Relaxed structures: Mg2SiO4

In Mg2SiO4, a fraction x of the Si atoms was replaced by Ge. Every composition used one cell of 14 atoms with 2 of these sites, and the atoms and the lattice relaxed.

Mg2GeO4 (P-3m1), relaxed in r2SCAN (VASP):
{"group": "P-3m1", "cell": {"a": 5.981, "c": 4.94}, "sites": [["Ge", "2d", "1/3", "2/3", 0.0626], ["Mg", "1a", 0, 0, 0], ["Mg", "3f", 0, 0.5, 0.5], ["O", "2d", "1/3", "2/3", 0.7112], ["O", "6i", 0.1813, 0.3625, 0.2315]]}

Mg2GeO4 (P-3m1), relaxed in r2SCAN-L (VASP):
{"group": "P-3m1", "cell": {"a": 5.979, "c": 4.944}, "sites": [["Ge", "2d", "1/3", "2/3", 0.0614], ["Mg", "1a", 0, 0, 0], ["Mg", "3f", 0, 0.5, 0.5], ["O", "2d", "1/3", "2/3", 0.7089], ["O", "6i", 0.1807, 0.3614, 0.232]]}
